Relaxed structures: SrSi2

The crystal structure of SrSi2 was changed from P4332 to P4132 or I41/amd. The composition was held, and the atoms and the lattice relaxed within each structure's symmetry.

SrSi2 (P4332), relaxed in PBEsol (VASP):
{"group": "P4_332", "cell": {"a": 6.492}, "sites": [["Si", "8c", 0.0773, 0.5773, 0.9227], ["Sr", "4a", 0.125, 0.125, 0.125]]}
